Relaxed structures: Ca2HfZrO6

In Ca2HfZrO6, every Ca atom was replaced by Mg, Zn or Sr. Each began in the structure of Ca2HfZrO6, and the atoms and the lattice relaxed within its symmetry.

Sr2HfZrO6 (P4/mmm), held on the lattice of Ca2HfZrO6, relaxed in PBE:
{"group": "P4/mmm", "cell": {"a": 4.125, "c": 8.251}, "sites": [["Hf", "1b", 0, 0, 0.5], ["O", "2e", 0, 0.5, 0.5], ["O", "2f", 0, 0.5, 0], ["O", "2g", 0, 0, 0.2508], ["Sr", "2h", 0.5, 0.5, 0.2506], ["Zr", "1a", 0, 0, 0]]}
